Relaxed structures: GeSiO4

In GeSiO4, every Ge atom was replaced by Ti, Sn or Hf. Each began in the structure of GeSiO4, and the atoms and the lattice relaxed within its symmetry.

TiSiO4 (C2221), held on the lattice of GeSiO4, relaxed in PBE (VASP):
{"group": "C222_1", "cell": {"a": 7.179, "b": 7.193, "c": 7.109}, "sites": [["O", "8c", 0.0341, 0.3009, 0.0626], ["O", "8c", 0.1823, 0.0443, 0.2934], ["Si", "4b", 0, 0.1732, 0.25], ["Ti", "4a", 0.1766, 0.5, 0]]}
